Relaxed structures: MoP

The amount of F in MoP was varied, by putting it in place of one P atom in cells of 36, 16 and 8 atoms. In each cell the atoms and the lattice relaxed.

MoP (P-6m2), relaxed in HSEsol:
{"group": "P-6m2", "cell": {"a": 3.182, "c": 3.159}, "sites": [["Mo", "1a", 0, 0, 0], ["P", "1f", "2/3", "1/3", 0.5]]}

F substituting for P in MoP (P-6m2), 5.56% F, relaxed in r2SCAN:
{"group": "R3m", "cell": {"a": 9.648, "c": 19.249}, "sites": [["F", "3a", 0, 0, 0.1644], ["Mo", "9b", 0.1036, 0.5518, 0.7192], ["Mo", "9b", 0.1078, 0.5539, 0.8899], ["Mo", "9b", 0.1082, 0.5541, 0.3877], ["Mo", "9b", 0.1099, 0.5549, 0.2216], ["Mo", "9b", 0.1103, 0.5551, 0.0558], ["Mo", "9b", 0.1103, 0.2206, 0.8877], ["P", "3a", 0, 0, 0.3059], ["P", "3a", 0, 0, 0.4725], ["P", "3a", 0, 0, 0.6385], ["P", "3a", 0, 0, 0.8034], ["P", "3a", 0, 0, 0.977], ["P", "18c", 0.0013, 0.3342, 0.9709], ["P", "18c", 0.0027, 0.3359, 0.8045]]}

F substituting for P in MoP (P-6m2), 5.56% F, relaxed in PBEsol:
{"group": "R3m", "cell": {"a": 9.558, "c": 19.208}, "sites": [["F", "3a", 0, 0, 0.1626], ["Mo", "9b", 0.1052, 0.5526, 0.7194], ["Mo", "9b", 0.1078, 0.5539, 0.8899], ["Mo", "9b", 0.1086, 0.5543, 0.3878], ["Mo", "9b", 0.1102, 0.5551, 0.2217], ["Mo", "9b", 0.1104, 0.2208, 0.8878], ["Mo", "9b", 0.1107, 0.5553, 0.0558], ["P", "3a", 0, 0, 0.3054], ["P", "3a", 0, 0, 0.4724], ["P", "3a", 0, 0, 0.6386], ["P", "3a", 0, 0, 0.8036], ["P", "3a", 0, 0, 0.9759], ["P", "18c", 0.0003, 0.3308, 0.1379], ["P", "18c", 0.0013, 0.3342, 0.9711]]}

F substituting for P in MoP (P-6m2), 5.56% F, relaxed in HSE06:
{"group": "R3m", "cell": {"a": 9.554, "c": 19.19}, "sites": [["F", "3a", 0, 0, 0.1673], ["Mo", "9b", 0.1033, 0.5517, 0.7195], ["Mo", "9b", 0.1075, 0.5538, 0.3875], ["Mo", "9b", 0.1079, 0.5539, 0.8897], ["Mo", "9b", 0.1093, 0.5546, 0.2217], ["Mo", "9b", 0.1099, 0.2197, 0.8875], ["Mo", "9b", 0.1103, 0.5551, 0.0558], ["P", "3a", 0, 0, 0.3062], ["P", "3a", 0, 0, 0.4729], ["P", "3a", 0, 0, 0.6385], ["P", "3a", 0, 0, 0.8024], ["P", "3a", 0, 0, 0.9767], ["P", "18c", 0.0018, 0.3339, 0.9708], ["P", "18c", 0.0024, 0.3353, 0.8044]]}

F substituting for P in MoP (P-6m2), 5.56% F, relaxed in HSEsol:
{"group": "R3m", "cell": {"a": 9.494, "c": 19.105}, "sites": [["F", "3a", 0, 0, 0.1675], ["Mo", "9b", 0.1039, 0.5519, 0.7196], ["Mo", "9b", 0.1076, 0.5538, 0.3875], ["Mo", "9b", 0.1082, 0.5541, 0.8896], ["Mo", "9b", 0.1093, 0.5546, 0.2216], ["Mo", "9b", 0.1099, 0.2198, 0.8875], ["Mo", "9b", 0.1102, 0.5551, 0.0558], ["P", "3a", 0, 0, 0.3062], ["P", "3a", 0, 0, 0.4729], ["P", "3a", 0, 0, 0.6385], ["P", "3a", 0, 0, 0.8024], ["P", "3a", 0, 0, 0.9764], ["P", "18c", 0.0019, 0.3339, 0.9708], ["P", "18c", 0.0025, 0.3354, 0.8044]]}

F substituting for P in MoP (P-6m2), 12.5% F, relaxed in r2SCAN:
{"group": "P3m1", "cell": {"a": 6.376, "c": 6.508}, "sites": [["F", "1a", 0, 0, 0.8355], ["Mo", "1b", "1/3", "2/3", 0.4958], ["Mo", "1b", "1/3", "2/3", 0.9952], ["Mo", "3d", 0.3435, 0.1718, 0.4882], ["Mo", "3d", 0.349, 0.1745, 0.9979], ["P", "1a", 0, 0, 0.2578], ["P", "3d", 0.0013, 0.5006, 0.7417], ["P", "3d", 0.5014, 0.0028, 0.2441]]}

F substituting for P in MoP (P-6m2), 12.5% F, relaxed in PBEsol:
{"group": "P3m1", "cell": {"a": 6.316, "c": 6.494}, "sites": [["F", "1a", 0, 0, 0.8328], ["Mo", "1b", "1/3", "2/3", 0.496], ["Mo", "1b", "1/3", "2/3", 0.9952], ["Mo", "3d", 0.341, 0.1705, 0.4889], ["Mo", "3d", 0.3487, 0.1744, 0.9979], ["P", "1a", 0, 0, 0.2542], ["P", "3d", 0.0007, 0.5004, 0.7418], ["P", "3d", 0.5011, 0.0023, 0.2453]]}

F substituting for P in MoP (P-6m2), 12.5% F, relaxed in HSE06:
{"group": "P3m1", "cell": {"a": 6.316, "c": 6.491}, "sites": [["F", "1a", 0, 0, 0.1586], ["Mo", "1b", "1/3", "2/3", 0.0051], ["Mo", "1b", "1/3", "2/3", 0.5046], ["Mo", "3d", 0.3449, 0.1724, 0.5113], ["Mo", "3d", 0.3498, 0.1749, 0.003], ["P", "1a", 0, 0, 0.7424], ["P", "3d", 0.0019, 0.501, 0.2589], ["P", "3d", 0.5017, 0.0034, 0.7566]]}

F substituting for P in MoP (P-6m2), 12.5% F, relaxed in HSEsol:
{"group": "P3m1", "cell": {"a": 6.274, "c": 6.462}, "sites": [["F", "1c", "2/3", "1/3", 0.842], ["Mo", "1a", 0, 0, 0.4953], ["Mo", "1a", 0, 0, 0.9949], ["Mo", "3d", 0.0108, 0.5054, 0.489], ["Mo", "3d", 0.0157, 0.5078, 0.9967], ["P", "1c", "2/3", "1/3", 0.2572], ["P", "3d", 0.1657, 0.3314, 0.7411], ["P", "3d", 0.1684, 0.3368, 0.2435]]}

F substituting for P in MoP (P-6m2), 25% F, relaxed in r2SCAN:
8
Lattice="-1.5509 2.6964 -3.355 1.5597 -2.6913 -3.355 -4.7021 -2.7147 3.3626" pbc="T T T"
P -1.542 -0.901 -5.101
Mo -3.034 0.044 -3.361
Mo -0.116 0.057 -3.444
P -4.708 -0.922 -1.744
P -1.556 -0.887 -1.746
F -3.093 -3.581 -1.143
Mo -0.013 -0.132 -0.089
Mo -3.132 -0.012 -0.122

F substituting for P in MoP (P-6m2), 25% F, relaxed in PBEsol:
8
Lattice="-1.5418 2.6757 -3.342 1.5463 -2.6731 -3.342 -4.6543 -2.6872 3.3457" pbc="T T T"
P -1.533 -0.891 -5.081
Mo -3.017 0.041 -3.351
Mo -0.099 0.045 -3.427
P -4.667 -0.912 -1.74
P -1.54 -0.884 -1.739
F -3.065 -3.552 -1.155
Mo -0.013 -0.11 -0.085
Mo -3.105 -0.01 -0.118

F substituting for P in MoP (P-6m2), 25% F, relaxed in HSE06:
8
Lattice="-1.5346 2.6739 -3.346 1.5484 -2.666 -3.346 -4.6678 -2.695 3.3583" pbc="T T T"
P -1.524 -0.895 -5.091
Mo -3.003 0.046 -3.356
Mo -0.115 0.059 -3.439
P -4.665 -0.913 -1.735
P -1.544 -0.877 -1.745
F -3.073 -3.554 -1.112
Mo -0.014 -0.133 -0.093
Mo -3.105 -0.013 -0.12

F substituting for P in MoP (P-6m2), 25% F, relaxed in HSEsol:
8
Lattice="-1.5382 2.656 -3.3201 1.5311 -2.6601 -3.3201 -4.6238 -2.6696 3.3129" pbc="T T T"
P -1.522 -0.905 -5.058
Mo -0.101 0.027 -3.42
Mo -3.002 0.039 -3.34
P -4.645 -0.91 -1.729
P -1.542 -0.864 -1.738
F -3.043 -3.529 -1.126
Mo -0.024 -0.099 -0.1
Mo -3.097 -0.016 -0.114
